Y4Sb3P (Pm-3m)

This crystal was built from YSb (Fm-3m) by replacing 25% of the Sb by P in an ordered pattern.

The geometry is from PBEsol (VASP, 450 eV cutoff) under symmetry constraints. Values from the machine-learned potential PET-OMAD-S follow a separate relaxation.

Computing times, on virtual CPUs of a shared Intel Xeon server
Method | k-points | One run
PBEsol (VASP) | 7×7×7 | 89 s on 1 CPU
r2SCAN+rVV10 (VASP) | 7×7×7 | 5.8 min on 1 CPU
HSE06 (VASP) | 4×4×4 | 8.6 min on 12 CPUs
PET-OMAD-S | n/a | under 1 s on 1 CPU
One run is the wall time to compute the 8-atom cell from scratch, at fixed geometry with those k-points, plus any analysis of its bands, orbitals and charges, which differs between methods.

The formation energy's elemental references include orthorhombic P. The thermal expansion is from quasi-harmonic theory to first order, for the perfect crystal. Against 85 measured crystals, PBEsol's mean coefficient was typically 8% off in insulators and 12% in metals, mostly too low, and one time in ten a quarter off or more. The phonons were computed in supercells, with k-meshes of their own. The learned potential's expansion is only a rough guide: typically 10% off PBEsol's, and at times a third or more. The heat capacity is that of harmonic phonons and any free electrons at the static lattice, with the work of expansion. Against 97 measured crystals, PBEsol's heat capacity was typically 1.5% off, and one time in ten 5% or more.

data_Y4Sb3P
_symmetry_space_group_name_H-M 'Pm-3m'
_symmetry_Int_Tables_number 221
_cell_length_a 6.005
_cell_length_b 6.005
_cell_length_c 6.005
_cell_angle_alpha 90
_cell_angle_beta 90
_cell_angle_gamma 90
loop_
_atom_site_label
_atom_site_fract_x
_atom_site_fract_y
_atom_site_fract_z
Y1 0.5 0.5 0.5
Y2 0 0 0.5
P1 0 0 0
Sb1 0 0.5 0.5

Method | Formation energy (eV/atom) | Volume per atom (Å³) | Mean linear thermal expansion coefficient at 300 K (10⁻⁶/K) | Heat capacity at constant pressure at 300 K (J/(K·mol of atoms))
PBEsol | −1.240 | 27.07 | 12.1 | 24.4
PET-OMAD-S | −1.255 | 27.01 | 15.1 | 24.6

It has no band gap in PBEsol.

At 0 K, PBEsol finds no imaginary vibration at the zone centre. Its PBEsol energy of mixing from YSb and YP in the Fm-3m structure is +79 meV/atom.